Computed properties of K2SICl3Br2 (Fmm2)

This crystal was derived from Cs2SCl4Br2 (I4/mmm) by replacing 25% of the Cl by I in an ordered pattern, then replacing Cs by K.

How was it computed?
The geometry is from r2SCAN (our DFT code, 500 eV cutoff) under symmetry constraints. Single-point runs followed with the hybrid HSE06 (Quantum ESPRESSO).

Computing times, on virtual CPUs of a shared Intel Xeon server
Method | k-points | One run
r2SCAN (our DFT code) | 5×5×5 | 1.9 min on 2 CPUs
r2SCAN+SOC (our DFT code) | 5×5×5 | 5.6 min on 2 CPUs
TASK (VASP) | 5×5×5 | not given
DD-r2SCANH (our DFT code) | 3×3×3 | 2.9 min on 2 CPUs
HSE06 (Quantum ESPRESSO) | 3×3×3 | not given
One run is the wall time to compute the 9-atom cell from scratch, at fixed geometry with those k-points, plus any analysis of its bands, orbitals and charges, which differs between methods. One run of DD-r2SCANH (our DFT code) leaves out the run for its permittivity.

A machine-learned potential finds that this structure, once disturbed, distorts and gains at least 10 meV per atom. The HSE06 k-mesh misses a band edge, which was reached by a step of 0.19 eV along the r2SCAN bands. Spin-orbit coupling is left out of the properties listed below, though the crystal holds I. The formation energy's elemental references include the Br2 molecule, the I2 molecule and the S8 molecule.

What does the calculation predict?
Property | r2SCAN | HSE06
Band gap (eV) | 1.45 | 2.12
Formation energy (eV/atom) | −1.034 | n/a
Volume per atom (Å³) | 30.16 | n/a
Harmonic-mean electron mass (m_e) | 0.426 | n/a

In r2SCAN the gap is indirect; the valence edge is mainly I p and Br p. Local-orbital LDA in the program CP2K disagrees on the volume per atom, giving 26.97 Å³. The hybrid DD-r2SCANH in our DFT code disagrees on the band gap, giving 2.77 eV.

What is known of its stability?
At 0 K, r2SCAN finds it unstable, with imaginary vibration at the zone centre (down to 39i cm⁻¹).

Where are the atoms?
The crystal is orthorhombic (Fmm2). Its primitive cell in POSCAR format:
K2SICl3Br2
1.0
-3.5639 3.5639 5.2035
3.5639 -3.5639 5.2035
3.6592 3.6592 -5.2035
S I Cl Br K
1 1 3 2 2
Direct
0.9975 0.9975 0.9951
0.2529 0.2529 0.5058
0.7635 0.7635 0.527
0.2276 0.7655 0.993
0.7655 0.2276 0.993
0.2383 0.2383 0.995
0.7567 0.7567 0.995
0.749 0.249 0.498
0.249 0.749 0.498